Relaxed structures: NbMo2Si6

In NbMo2Si6, one Mo atom in 8 was replaced by V or Hf. All runs used one cell of 36 atoms, in which the atoms and the lattice relaxed.

NbMo2Si6 (C222), relaxed in r2SCAN:
{"group": "C222", "cell": {"a": 4.684, "b": 8.055, "c": 6.535}, "sites": [["Mo", "4k", 0.25, 0.25, 0.6649], ["Nb", "2a", 0, 0, 0], ["Si", "4g", 0, 0.3377, 0], ["Si", "8l", 0.2418, 0.418, 0.3348]]}

NbMo2Si6 (C222), relaxed in PBEsol:
{"group": "C222", "cell": {"a": 4.669, "b": 8.034, "c": 6.523}, "sites": [["Mo", "4k", 0.25, 0.25, 0.6649], ["Nb", "2a", 0, 0, 0], ["Si", "4g", 0, 0.3373, 0], ["Si", "8l", 0.2427, 0.418, 0.3348]]}

V substituting for Mo in NbMo2Si6 (C222), 1 in 8, relaxed in r2SCAN:
36
Lattice="-4.6849 -0.0014 -6.5113 4.6849 0.0014 -6.5113 -4.6873 -8.0534 0" pbc="T T T"
Nb -4.687 -8.052 -13.017
Nb -2.344 -4.028 -13.017
Si -3.485 -7.376 -10.812
Si -3.546 -4.704 -10.812
Si -1.131 -3.365 -10.841
Si -1.213 -0.662 -10.841
Si -5.888 -7.386 -8.692
Si -1.239 -7.381 -8.69
V -3.516 -6.04 -8.689
Si -5.792 -4.699 -8.69
Si -1.143 -4.694 -8.692
Si -3.559 -3.397 -8.695
Si 1.134 -3.365 -8.69
Mo -1.172 -2.013 -8.686
Si -3.477 -0.661 -8.69
Si 1.216 -0.63 -8.695
Nb -4.689 -8.044 -6.516
Si -7.037 -6.752 -6.509
Si -2.354 -6.737 -6.541
Si -4.677 -5.344 -6.541
Si 0.006 -5.328 -6.509
Nb -2.342 -4.036 -6.516
Si -4.684 -2.726 -6.512
Si 0.003 -2.729 -6.512
Si -2.346 -1.298 -6.512
Si 2.34 -1.3 -6.512
Si -3.468 -7.396 -4.335
Mo -5.865 -6.037 -4.331
Mo -1.166 -6.043 -4.331
Si -3.563 -4.684 -4.335
Si -1.132 -3.367 -4.332
Mo -3.512 -2.017 -4.332
Mo 1.168 -2.01 -4.332
Si -1.211 -0.66 -4.332
Mo -3.516 -6.04 -2.188
Mo -1.172 -2.013 -2.177

V substituting for Mo in NbMo2Si6 (C222), 1 in 8, relaxed in PBEsol:
36
Lattice="-4.6702 -0.0013 -6.4992 4.6702 0.0013 -6.4992 -4.6725 -8.0325 0" pbc="T T T"
Nb -4.672 -8.032 -12.993
Nb -2.337 -4.017 -12.993
Si -3.477 -7.356 -10.793
Si -3.531 -4.693 -10.793
Si -1.131 -3.356 -10.821
Si -1.205 -0.66 -10.821
Si -5.864 -7.366 -8.675
Si -1.23 -7.362 -8.673
V -3.504 -6.024 -8.673
Si -5.779 -4.687 -8.673
Si -1.145 -4.683 -8.675
Si -3.544 -3.387 -8.678
Si 1.134 -3.356 -8.674
Mo -1.168 -2.008 -8.67
Si -3.47 -0.66 -8.674
Si 1.207 -0.629 -8.678
Nb -4.674 -8.025 -6.503
Si -7.014 -6.732 -6.496
Si -2.348 -6.716 -6.529
Si -4.661 -5.333 -6.529
Si 0.005 -5.317 -6.496
Nb -2.335 -4.024 -6.503
Si -4.669 -2.716 -6.499
Si 0.003 -2.718 -6.5
Si -2.339 -1.299 -6.5
Si 2.333 -1.3 -6.499
Si -3.462 -7.376 -4.327
Mo -5.845 -6.021 -4.324
Mo -1.164 -6.027 -4.324
Si -3.547 -4.673 -4.327
Si -1.133 -3.358 -4.324
Mo -3.501 -2.011 -4.324
Mo 1.165 -2.005 -4.324
Si -1.204 -0.659 -4.324
Mo -3.504 -6.024 -2.182
Mo -1.168 -2.008 -2.173

Hf substituting for Mo in NbMo2Si6 (C222), 1 in 8, relaxed in r2SCAN:
36
Lattice="-4.7165 0.0085 -6.5406 4.7165 -0.0085 -6.5406 -4.7019 -8.1094 0" pbc="T T T"
Si -3.472 -7.493 -10.907
Si -3.581 -4.671 -10.907
Si -1.131 -3.384 -10.889
Si -1.22 -0.671 -10.889
Si -5.964 -7.463 -8.731
Hf -3.526 -6.082 -8.714
Si -1.089 -4.701 -8.731
Si -3.587 -3.358 -8.744
Si 1.15 -3.393 -8.731
Mo -1.175 -2.027 -8.723
Si -3.501 -0.662 -8.731
Si 1.236 -0.697 -8.744
Nb -4.705 -8.09 -6.555
Nb -2.348 -4.074 -6.555
Si -7.072 -6.785 -6.537
Si -2.313 -6.82 -6.504
Si 0.019 -5.379 -6.537
Si -4.739 -5.344 -6.504
Nb 2.353 -4.046 -6.528
Si 0.005 -2.754 -6.549
Si -4.716 -2.74 -6.541
Si -2.356 -1.3 -6.549
Si 2.365 -1.314 -6.541
Nb -4.704 -0.009 -6.528
Si -1.14 -3.379 -4.361
Mo -3.521 -2.051 -4.368
Mo 1.17 -2.004 -4.368
Si -1.21 -0.676 -4.361
Si -3.482 -7.453 -4.347
Mo -5.902 -6.074 -4.34
Mo -1.151 -6.09 -4.34
Si -3.571 -4.711 -4.347
Si -5.904 -7.475 -2.185
Mo -3.526 -6.082 -2.203
Si -1.149 -4.689 -2.185
Mo -1.175 -2.027 -2.187

Hf substituting for Mo in NbMo2Si6 (C222), 1 in 8, relaxed in PBEsol:
36
Lattice="-4.6993 0.0076 -6.5288 4.6993 -0.0076 -6.5288 -4.6863 -8.085 0" pbc="T T T"
Si -3.468 -7.464 -10.888
Si -3.562 -4.663 -10.888
Si -1.133 -3.373 -10.87
Si -1.211 -0.669 -10.87
Si -5.935 -7.439 -8.715
Hf -3.515 -6.064 -8.698
Si -1.094 -4.689 -8.715
Si 1.149 -3.382 -8.715
Si -3.568 -3.35 -8.728
Mo -1.172 -2.021 -8.708
Si -3.492 -0.66 -8.715
Si 1.225 -0.693 -8.728
Nb -4.69 -8.067 -6.542
Si -7.047 -6.762 -6.526
Si -2.309 -6.794 -6.492
Si 0.017 -5.365 -6.526
Si -4.72 -5.334 -6.492
Nb -2.34 -4.06 -6.542
Nb 2.344 -4.034 -6.518
Si -4.698 -2.729 -6.531
Si 0.004 -2.741 -6.536
Si -2.348 -1.302 -6.536
Si 2.355 -1.313 -6.531
Nb -4.687 -0.009 -6.518
Si -1.139 -3.37 -4.352
Mo -3.51 -2.044 -4.359
Mo 1.167 -1.998 -4.359
Si -1.204 -0.673 -4.352
Si -3.477 -7.429 -4.34
Mo -5.88 -6.056 -4.334
Mo -1.149 -6.071 -4.334
Si -3.553 -4.699 -4.34
Si -5.882 -7.449 -2.181
Mo -3.515 -6.064 -2.197
Si -1.148 -4.679 -2.181
Mo -1.172 -2.021 -2.183
